Relaxed structures: Sb2Te3

In Sb2Te3, every Te atom was replaced by S or Se. Each began in the structure of Sb2Te3, and the atoms and the lattice relaxed within its symmetry.

Sb2Te3 (P-3m1), relaxed in rev-vdW-DF2 (Quantum ESPRESSO):
{"group": "P-3m1", "cell": {"a": 4.293, "c": 10.562}, "sites": [["Sb", "2d", "1/3", "2/3", 0.1888], ["Te", "1a", 0, 0, 0], ["Te", "2d", "1/3", "2/3", 0.6479]]}

Sb2Te3 (P-3m1), relaxed in optB86b-vdW (VASP):
{"group": "P-3m1", "cell": {"a": 4.279, "c": 10.531}, "sites": [["Sb", "2d", "1/3", "2/3", 0.1891], ["Te", "1a", 0, 0, 0], ["Te", "2d", "1/3", "2/3", 0.6463]]}

Sb2Te3 (P-3m1), relaxed in vdW-DF3-opt1 (Quantum ESPRESSO):
{"group": "P-3m1", "cell": {"a": 4.267, "c": 10.458}, "sites": [["Sb", "2d", "1/3", "2/3", 0.1895], ["Te", "1a", 0, 0, 0], ["Te", "2d", "1/3", "2/3", 0.6454]]}

Sb2Te3 (P-3m1), relaxed in r2SCAN+rVV10 (VASP):
{"group": "P-3m1", "cell": {"a": 4.27, "c": 10.623}, "sites": [["Sb", "2d", "1/3", "2/3", 0.1868], ["Te", "1a", 0, 0, 0], ["Te", "2d", "1/3", "2/3", 0.6521]]}

Sb2Te3 (P-3m1), relaxed in optB88-vdW (SIESTA):
{"group": "P-3m1", "cell": {"a": 4.355, "c": 10.656}, "sites": [["Sb", "2d", "1/3", "2/3", 0.1897], ["Te", "1a", 0, 0, 0], ["Te", "2d", "1/3", "2/3", 0.6464]]}

Sb2S3 (P-3m1), relaxed in HSE06+D3 (VASP):
{"group": "P-3m1", "cell": {"a": 3.869, "c": 9.564}, "sites": [["S", "1a", 0, 0, 0], ["S", "2d", "1/3", "2/3", 0.6642], ["Sb", "2d", "1/3", "2/3", 0.1881]]}

Sb2S3 (P-3m1), relaxed in rev-vdW-DF2 (Quantum ESPRESSO):
{"group": "P-3m1", "cell": {"a": 3.911, "c": 9.407}, "sites": [["S", "1a", 0, 0, 0], ["S", "2d", "1/3", "2/3", 0.6527], ["Sb", "2d", "1/3", "2/3", 0.1933]]}

Sb2S3 (P-3m1), relaxed in r2SCAN+D3(BJ) (VASP):
{"group": "P-3m1", "cell": {"a": 3.879, "c": 9.393}, "sites": [["S", "1a", 0, 0, 0], ["S", "2d", "1/3", "2/3", 0.6561], ["Sb", "2d", "1/3", "2/3", 0.192]]}

Sb2S3 (P-3m1), relaxed in optB86b-vdW (VASP):
{"group": "P-3m1", "cell": {"a": 3.899, "c": 9.402}, "sites": [["S", "1a", 0, 0, 0], ["S", "2d", "1/3", "2/3", 0.6529], ["Sb", "2d", "1/3", "2/3", 0.1929]]}

Sb2S3 (P-3m1), relaxed in vdW-DF3-opt1 (Quantum ESPRESSO):
{"group": "P-3m1", "cell": {"a": 3.889, "c": 9.338}, "sites": [["S", "1a", 0, 0, 0], ["S", "2d", "1/3", "2/3", 0.6516], ["Sb", "2d", "1/3", "2/3", 0.1936]]}

Sb2S3 (P-3m1), relaxed in r2SCAN+rVV10 (VASP):
{"group": "P-3m1", "cell": {"a": 3.886, "c": 9.418}, "sites": [["S", "1a", 0, 0, 0], ["S", "2d", "1/3", "2/3", 0.6563], ["Sb", "2d", "1/3", "2/3", 0.1919]]}

Sb2S3 (P-3m1), relaxed in optB88-vdW (SIESTA):
{"group": "P-3m1", "cell": {"a": 3.974, "c": 9.417}, "sites": [["S", "1a", 0, 0, 0], ["S", "2d", "1/3", "2/3", 0.6489], ["Sb", "2d", "1/3", "2/3", 0.1948]]}

Sb2Se3 (P-3m1), relaxed in rev-vdW-DF2 (Quantum ESPRESSO):
{"group": "P-3m1", "cell": {"a": 4.041, "c": 9.833}, "sites": [["Sb", "2d", "1/3", "2/3", 0.1918], ["Se", "1a", 0, 0, 0], ["Se", "2d", "1/3", "2/3", 0.6494]]}

Sb2Se3 (P-3m1), relaxed in optB86b-vdW (VASP):
{"group": "P-3m1", "cell": {"a": 4.038, "c": 9.828}, "sites": [["Sb", "2d", "1/3", "2/3", 0.1918], ["Se", "1a", 0, 0, 0], ["Se", "2d", "1/3", "2/3", 0.648]]}

Sb2Se3 (P-3m1), relaxed in vdW-DF3-opt1 (Quantum ESPRESSO):
{"group": "P-3m1", "cell": {"a": 4.027, "c": 9.739}, "sites": [["Sb", "2d", "1/3", "2/3", 0.1926], ["Se", "1a", 0, 0, 0], ["Se", "2d", "1/3", "2/3", 0.6465]]}

Sb2Se3 (P-3m1), relaxed in r2SCAN+rVV10 (VASP):
{"group": "P-3m1", "cell": {"a": 4.022, "c": 9.885}, "sites": [["Sb", "2d", "1/3", "2/3", 0.1901], ["Se", "1a", 0, 0, 0], ["Se", "2d", "1/3", "2/3", 0.653]]}

Sb2Se3 (P-3m1), relaxed in optB88-vdW (SIESTA):
{"group": "P-3m1", "cell": {"a": 4.116, "c": 9.91}, "sites": [["Sb", "2d", "1/3", "2/3", 0.1934], ["Se", "1a", 0, 0, 0], ["Se", "2d", "1/3", "2/3", 0.6468]]}
